Crystal record: HfZr2Nb2C3N2 (Imm2)

HfZr2Nb2C3N2 was derived from HfZr2Nb2N5 (Immm; itself made from ZrN by substitution) by replacing 60% of the N by C in an ordered pattern.

How was it computed?
VASP relaxed the cell in PBEsol, with PBE PAW potentials (C, N, Zr_sv, Nb_sv, Hf_pv), a 520 eV cutoff, Gaussian smearing of 0.1 eV. A copy was also relaxed with the machine-learned potential PET-OMat-S.

Computing times, on virtual CPUs of a shared server
Method | k-points | One run
PBEsol (VASP) | 9×9×9 | 2.6 min on 6 CPUs
LAK (VASP) | 9×9×9 | 6 min on 8 CPUs
PET-OMat-S | n/a | under 1 s on 1 CPU
One run is the wall time to compute the 10-atom cell from scratch, at fixed geometry with those k-points, plus any analysis of its bands, orbitals and charges, which differs between methods.

The density of states is a broadened average over interpolated bands, and can be 20% or more from the value at the Fermi level itself. The formation energy's elemental references include diamond-cubic C.

What does the calculation predict?
Property | Method and value
Formation energy (eV/atom) | PBEsol gives −1.214, PET-OMat-S gives −1.112
Volume per atom (Å³) | PBEsol gives 11.59, PET-OMat-S gives 11.97
Bulk modulus (GPa) | PET-OMat-S gives 254
Density of states within 0.4 eV of E_F (states/eV per atom) | PBEsol gives 0.30

It has no band gap in PBEsol, and the states at the Fermi level are mainly Nb d and Zr d.

What is known of its stability?
At 0 K, PET-OMat-S finds no imaginary vibration in a supercell of 80 atoms.

Where are the atoms?
Orthorhombic, Imm2 (No. 44), with a = 3.200 Å, b = 4.533 Å, c = 15.981 Å
N 2a (0, 0, 0.9984), 2a (0, 0, 0.7985)
C 2a (0, 0, 0.3986), 2a (0, 0, 0.2028), 2a (0, 0, 0.6025)
Zr 2b (1/2, 0, 0.1030), 2b (0, 1/2, 0.3964)
Nb 2b (1/2, 0, 0.2995), 2b (0, 1/2, 0.2003)
Hf 2b (0, 1/2, 0.0001)